Crystal record: Zr4In2N (I41/amd)

The starting structure is a calculated one, made by putting other elements into a structure from the Materials Project or the Crystallography Open Database and relaxing it with the learned potential PET-OMat.

Structure relaxed by r2SCAN in our DFT code. Also run on that structure: the hybrid HSE06 (our DFT code). Relaxed separately: PBEsol (our DFT code).

Computing times, on virtual CPUs of a shared AMD EPYC server
Method | k-points | One run
r2SCAN (our DFT code) | 7×7×7 | 88 s on 1 CPU
r2SCAN (VASP) | 7×7×7 | not given
PBEsol (our DFT code) | 7×7×7 | 64 s on 1 CPU
OFR2 (VASP) | 7×7×7 | not given
r2SCAN+D3(BJ)-ATM+SOC (our DFT code) | 7×7×7 | 2.2 min on 4 CPUs
HSE06 (our DFT code) | 7×7×7 | 68 s on 16 CPUs
HISS (our DFT code) | 7×7×7 | 62 s on 16 CPUs
One run is the wall time to compute the 14-atom cell from scratch, at fixed geometry with those k-points, plus any analysis of its bands, orbitals and charges, which differs between methods.

HSE06 tends to make a metal's bands too wide and its moments too large, so a GGA is often nearer to measurement. The density of states is a broadened average over interpolated bands, and can be 20% or more from the value at the Fermi level itself.

Property | r2SCAN | HSE06 | PBEsol
Formation energy (eV/atom) | −0.837 | n/a | −0.820
Volume per atom (Å³) | 19.56 | n/a | 18.97
Bulk modulus (GPa) | n/a | n/a | 128
Density of states within 0.4 eV of E_F (states/eV per atom) | 0.57 | 0.45 | 0.62
Shear modulus (GPa) | n/a | n/a | 57

It has no band gap in r2SCAN, and the states at the Fermi level are mainly Zr d. It has none in HSE06 or HISS either. The machine-learned potential SevenNet-l3i5 disagrees on the shear modulus, giving 37 GPa.

At 0 K, PBEsol finds no imaginary vibration at the zone centre.

The crystal is tetragonal (I41/amd). Its primitive cell in extended XYZ format, in Å:
14
Lattice="-4.4084 0 0 0 4.4084 0 2.2042 -2.2042 -14.0924" pbc="T T T"
N 0 2.204 -7.046
N -2.204 2.204 0
Zr 0 0 -7.086
Zr 0 2.204 -14.053
Zr 0 2.204 -0.04
Zr -2.204 2.204 -7.006
Zr -2.204 2.204 -2.338
Zr 0 2.204 -4.708
Zr 0 2.204 -9.384
Zr 0 0 -11.754
In 0 0 -2.285
In -2.204 0 -4.762
In -2.204 0 -9.331
In -2.204 2.204 -11.808